Relaxed structures: Pu2Ni2In

One point defect at a time was put into Pu2Ni2In: Pu-on-In antisite; Ni-on-Pu antisite. The perfect cell has 30 atoms. In each cell the atoms and the lattice relaxed.

Pu2Ni2In (P4/mbm), spin-polarized, not the ground state, relaxed in PBEsol:
{"group": "P4/mbm", "cell": {"a": 7.092, "c": 3.752}, "sites": [["In", "2b", 0, 0, 0.5], ["Ni", "4h", 0.1252, 0.3748, 0.5], ["Pu", "4g", 0.172, 0.672, 0]]}

Pu2Ni2In (P4/mbm), spin-polarized, not the ground state, relaxed in r2SCAN:
{"group": "P4/mbm", "cell": {"a": 7.377, "c": 3.7}, "sites": [["In", "2b", 0, 0, 0.5], ["Ni", "4h", 0.1207, 0.3793, 0.5], ["Pu", "4g", 0.1772, 0.6772, 0]]}

A neutral Pu-on-In antisite in Pu2Ni2In (P4/mbm), 30-atom cell, spin-polarized, not the ground state, relaxed in PBEsol:
{"group": "P4/m", "cell": {"a": 7.126, "c": 11.191}, "sites": [["In", "1c", 0.5, 0.5, 0], ["In", "2g", 0, 0, 0.3297], ["In", "2h", 0.5, 0.5, 0.3368], ["Ni", "4j", 0.1272, 0.3823, 0], ["Ni", "8l", 0.1264, 0.3763, 0.3338], ["Pu", "1a", 0, 0, 0], ["Pu", "4k", 0.17, 0.6739, 0.5], ["Pu", "8l", 0.1726, 0.6706, 0.1682]]}

A neutral Ni-on-Pu antisite in Pu2Ni2In (P4/mbm), 30-atom cell, spin-polarized, not the ground state, relaxed in PBEsol:
{"group": "Amm2", "cell": {"a": 10.796, "b": 10.04, "c": 10.139}, "sites": [["In", "4e", 0.5, 0.2495, 0.2495], ["In", "8f", 0.154, 0.2418, 0.748], ["Ni", "2a", 0, 0, 0.6781], ["Ni", "2b", 0.5, 0, 0.1268], ["Ni", "2b", 0.5, 0, 0.8745], ["Ni", "4c", 0.1629, 0, 0.8663], ["Ni", "4c", 0.1706, 0, 0.1245], ["Ni", "4e", 0.5, 0.1245, 0.499], ["Ni", "8f", 0.1401, 0.1222, 0.5073], ["Pu", "2a", 0, 0, 0.3235], ["Pu", "4c", 0.3241, 0, 0.3333], ["Pu", "4c", 0.3268, 0, 0.6685], ["Pu", "4d", 0, 0.1619, 0.9982], ["Pu", "8f", 0.3295, 0.1754, 0.9993]]}
